Relaxed structures: Hf4NbC2N3

Films of Hf4NbC2N3 with (010) faces were cut to different thicknesses. Each has the bulk's composition, and bare surfaces. Indices refer to the conventional cell of the ordered crystal (Cm). On the tetragonal axes of the simpler crystal in which C and N aren't told apart, (010) is of the type {001}. The in-plane lattice was held at the bulk's, and all atoms relaxed.

Hf4NbC2N3 (Cm), relaxed in r2SCAN+D3(BJ):
{"group": "Cm", "cell": {"a": 10.156, "b": 4.522, "c": 7.173, "beta": 134.9}, "sites": [["C", "2a", 0.2991, 0, 0.2004], ["C", "2a", 0.4975, 0, 0.9961], ["Hf", "2a", 0.0051, 0, 0.0043], ["Hf", "2a", 0.2058, 0, 0.8041], ["Hf", "2a", 0.3016, 0.5, 0.2057], ["Hf", "2a", 0.4008, 0, 0.6039], ["N", "2a", 0.1003, 0, 0.4008], ["N", "2a", 0.2006, 0.5, 0.8029], ["N", "2a", 0.4034, 0.5, 0.6003], ["Nb", "2a", 0.0859, 0.5, 0.3815]]}

The (010) surface of Hf4NbC2N3 (Cm), 4.5 Å film, relaxed in r2SCAN:
20
Lattice="7.2185 -0.0004 0 -0.0048 7.195 0 0 0 15.2581" pbc="T T F"
N 4.323 1.447 6.345
N 1.449 2.856 6.548
C 5.786 4.327 6.456
C -0.001 7.173 6.462
Hf 2.185 0.7 6.578
Hf 6.491 2.147 6.551
Hf 3.624 3.58 6.565
N 2.895 5.773 6.569
Hf 5.065 6.493 6.572
Nb 0.64 5.074 6.691
Nb 4.252 1.477 8.567
N 6.507 2.175 8.69
Hf 1.458 2.895 8.686
Hf 5.792 4.297 8.68
Hf 2.879 5.744 8.707
N 5.056 6.453 8.71
Hf 0.012 7.178 8.693
C 2.179 0.73 8.802
C 3.611 3.576 8.796
N 0.711 5.045 8.913

The (010) surface of Hf4NbC2N3 (Cm), 4.5 Å film, relaxed in PBEsol:
20
Lattice="7.1679 -0.0003 0 -0.0046 7.1474 0 0 0 15.2581" pbc="T T F"
N 4.291 1.441 6.384
N 1.438 2.847 6.536
C 5.752 4.298 6.465
C 0 7.119 6.473
Hf 2.163 0.694 6.578
Hf 6.449 2.137 6.559
Hf 3.591 3.568 6.565
N 2.864 5.73 6.553
Hf 5.029 6.446 6.578
Nb 0.654 5.029 6.693
Nb 4.241 1.455 8.565
N 6.45 2.156 8.705
Hf 1.447 2.872 8.68
Hf 5.744 4.267 8.68
Hf 2.862 5.711 8.699
N 5.019 6.421 8.722
Hf 0.004 7.142 8.693
C 2.171 0.725 8.793
C 3.586 3.545 8.786
N 0.705 5.015 8.874

The (010) surface of Hf4NbC2N3 (Cm), 4.5 Å film, relaxed in r2SCAN+D3(BJ):
20
Lattice="7.194 0.0005 0 -0.0039 7.173 0 0 0 15.2581" pbc="T T F"
N 4.308 1.444 6.339
Hf 6.469 2.142 6.548
N 1.445 2.849 6.545
C 5.767 4.315 6.455
C 0.001 7.151 6.46
Hf 2.177 0.699 6.576
Hf 3.61 3.571 6.563
N 2.884 5.754 6.565
Hf 5.047 6.473 6.569
Nb 0.644 5.057 6.693
Nb 4.243 1.47 8.565
N 6.483 2.168 8.693
Hf 1.452 2.886 8.689
Hf 5.772 4.285 8.682
Hf 2.87 5.728 8.71
N 5.04 6.436 8.713
Hf 0.011 7.157 8.695
C 2.172 0.728 8.803
C 3.6 3.565 8.798
N 0.709 5.03 8.919

The (010) surface of Hf4NbC2N3 (Cm), 6.8 Å film, relaxed in r2SCAN:
30
Lattice="7.2185 -0.0004 0 -0.0048 7.195 0 0 0 17.5162" pbc="T T F"
N 4.321 1.443 6.378
C 5.783 4.326 6.431
C 7.211 7.17 6.422
N 1.46 2.851 6.496
N 2.897 5.788 6.491
Hf 2.191 0.706 6.579
Hf 6.497 2.131 6.6
Hf 3.631 3.591 6.576
Hf 5.05 6.504 6.603
Nb 0.618 5.069 6.705
Hf 0.029 0 8.758
C 2.165 0.707 8.758
Nb 4.289 1.471 8.758
N 6.527 2.166 8.758
Hf 1.475 2.877 8.758
C 3.599 3.614 8.758
Hf 5.765 4.297 8.758
N 0.707 5.032 8.758
Hf 2.884 5.731 8.758
N 5.055 6.462 8.758
Nb 0.618 5.069 10.811
Hf 2.191 0.706 10.938
Hf 6.497 2.131 10.917
Hf 3.631 3.591 10.94
Hf 5.05 6.504 10.913
N 1.46 2.851 11.021
N 2.897 5.788 11.025
N 4.321 1.443 11.138
C 5.783 4.326 11.085
C 7.211 7.17 11.094

The (010) surface of Hf4NbC2N3 (Cm), 6.8 Å film, relaxed in PBEsol:
30
Lattice="7.1679 -0.0003 0 -0.0046 7.1474 0 0 0 17.5162" pbc="T T F"
N 4.293 1.438 6.41
C 5.752 4.299 6.445
C -0.004 7.115 6.438
N 1.447 2.841 6.486
N 2.865 5.74 6.482
Hf 2.171 0.704 6.587
Hf 6.454 2.124 6.611
Hf 3.595 3.571 6.585
Hf 5.011 6.456 6.618
Nb 0.642 5.027 6.717
Hf 0.022 0.008 8.758
C 2.158 0.708 8.758
Nb 4.27 1.456 8.758
N 6.469 2.148 8.758
Hf 1.453 2.86 8.758
C 3.575 3.579 8.758
Hf 5.72 4.268 8.758
N 0.697 5.006 8.758
Hf 2.864 5.696 8.758
N 5.018 6.425 8.758
Nb 0.642 5.027 10.799
Hf 2.171 0.704 10.929
Hf 6.454 2.124 10.905
Hf 3.595 3.571 10.931
Hf 5.011 6.456 10.898
N 1.447 2.841 11.03
N 2.865 5.74 11.034
N 4.293 1.438 11.106
C 5.752 4.299 11.071
C -0.004 7.115 11.078

The (010) surface of Hf4NbC2N3 (Cm), 6.8 Å film, relaxed in r2SCAN+D3(BJ):
30
Lattice="7.194 0.0005 0 -0.0039 7.173 0 0 0 17.5162" pbc="T T F"
N 4.307 1.44 6.378
C 5.765 4.314 6.43
C 7.188 7.149 6.42
N 1.455 2.845 6.493
N 2.885 5.767 6.487
Hf 2.182 0.705 6.578
Hf 6.474 2.127 6.599
Hf 3.617 3.581 6.576
Hf 5.033 6.484 6.603
Nb 0.623 5.052 6.706
Hf 0.026 0.001 8.758
C 2.157 0.706 8.758
Nb 4.278 1.465 8.758
N 6.504 2.16 8.758
Hf 1.469 2.867 8.758
C 3.587 3.603 8.758
Hf 5.745 4.285 8.758
N 0.706 5.017 8.758
Hf 2.876 5.715 8.758
N 5.039 6.442 8.758
Nb 0.623 5.052 10.81
Hf 2.182 0.705 10.938
Hf 6.474 2.127 10.917
Hf 3.617 3.581 10.94
Hf 5.033 6.484 10.913
N 1.455 2.845 11.023
N 2.885 5.767 11.029
N 4.307 1.44 11.138
C 5.765 4.314 11.086
C 7.188 7.149 11.096

The (010) surface of Hf4NbC2N3 (Cm), 9.0 Å film, relaxed in r2SCAN:
40
Lattice="7.2185 -0.0004 0 -0.0048 7.195 0 0 0 19.7742" pbc="T T F"
C 5.79 4.324 6.428
C 0 7.173 6.416
N 4.316 1.443 6.496
N 1.451 2.869 6.519
N 2.897 5.767 6.505
Hf 2.172 0.681 6.568
Hf 6.524 2.152 6.578
Hf 3.614 3.615 6.56
Hf 5.076 6.484 6.59
Nb 0.626 5.068 6.69
C 2.156 0.706 8.699
N 6.518 2.169 8.674
C 3.595 3.619 8.692
N 0.704 5.03 8.707
N 5.057 6.463 8.684
Hf 0.014 0.009 8.796
Hf 1.492 2.867 8.793
Hf 5.763 4.28 8.791
Hf 2.891 5.751 8.798
Nb 4.262 1.476 8.872
Nb 0.65 5.074 10.902
Hf 2.156 0.682 10.983
Hf 6.502 2.153 10.976
Hf 3.621 3.606 10.978
Hf 5.099 6.464 10.982
C 7.207 0.021 11.083
N 4.316 1.433 11.067
N 1.451 2.865 11.09
C 5.763 4.303 11.075
N 2.907 5.767 11.1
Nb 4.238 1.47 13.085
Hf 0.007 0.018 13.214
Hf 1.469 2.887 13.184
Hf 5.779 4.279 13.206
Hf 2.912 5.75 13.196
C 2.183 0.726 13.346
N 6.508 2.169 13.269
N 0.705 5.041 13.278
N 5.057 6.466 13.255
C 3.612 3.576 13.358

The (010) surface of Hf4NbC2N3 (Cm), 9.0 Å film, relaxed in PBEsol:
40
Lattice="7.1679 -0.0003 0 -0.0046 7.1474 0 0 0 19.7742" pbc="T T F"
C 5.76 4.299 6.449
C 0.003 7.115 6.437
N 4.292 1.436 6.515
N 1.436 2.857 6.519
N 2.866 5.724 6.504
Hf 2.158 0.687 6.586
Hf 6.473 2.138 6.6
Hf 3.583 3.588 6.58
Hf 5.027 6.439 6.612
Nb 0.646 5.028 6.714
C 2.152 0.707 8.712
N 6.462 2.151 8.691
C 3.573 3.581 8.706
N 0.698 5.003 8.731
N 5.019 6.427 8.7
Hf 0.011 0.01 8.799
Hf 1.465 2.854 8.803
Hf 5.724 4.258 8.795
Hf 2.868 5.711 8.807
Nb 4.25 1.459 8.865
Nb 0.663 5.033 10.909
Hf 2.142 0.685 10.98
N 4.284 1.429 11.043
Hf 6.454 2.138 10.967
Hf 3.592 3.583 10.976
Hf 5.047 6.427 10.971
C 7.159 0.007 11.068
N 1.437 2.853 11.075
C 5.733 4.281 11.062
N 2.876 5.724 11.084
Nb 4.232 1.454 13.06
Hf 0.001 0.014 13.194
Hf 1.446 2.865 13.162
Hf 5.739 4.261 13.188
Hf 2.887 5.712 13.174
C 2.178 0.726 13.325
N 6.452 2.15 13.27
C 3.589 3.542 13.337
N 0.706 5.01 13.259
N 5.018 6.43 13.255

The (010) surface of Hf4NbC2N3 (Cm), 9.0 Å film, relaxed in r2SCAN+D3(BJ):
40
Lattice="7.194 0.0005 0 -0.0039 7.173 0 0 0 19.7742" pbc="T T F"
C 5.771 4.311 6.429
C 0.001 7.151 6.416
N 4.302 1.44 6.497
N 1.446 2.863 6.52
N 2.885 5.749 6.505
Hf 2.165 0.681 6.571
Hf 6.5 2.147 6.58
Hf 3.601 3.604 6.563
Hf 5.058 6.465 6.592
Nb 0.63 5.051 6.693
C 2.15 0.704 8.701
N 6.495 2.163 8.676
C 3.584 3.607 8.694
N 0.703 5.015 8.71
N 5.041 6.444 8.686
Hf 0.013 0.009 8.798
Hf 1.485 2.859 8.796
Hf 5.744 4.268 8.793
Hf 2.881 5.734 8.801
Nb 4.25 1.47 8.874
Nb 0.651 5.057 10.9
Hf 2.149 0.682 10.981
Hf 6.48 2.147 10.973
Hf 3.608 3.596 10.976
Hf 5.08 6.445 10.978
C 7.183 0.02 11.081
N 4.302 1.429 11.064
N 1.446 2.857 11.088
C 5.745 4.291 11.073
N 2.896 5.749 11.098
Nb 4.229 1.465 13.081
Hf 0.006 0.017 13.211
Hf 1.463 2.878 13.182
Hf 5.76 4.268 13.203
Hf 2.901 5.733 13.194
C 2.176 0.724 13.345
N 6.484 2.163 13.269
N 0.703 5.026 13.277
N 5.041 6.449 13.255
C 3.6 3.565 13.358
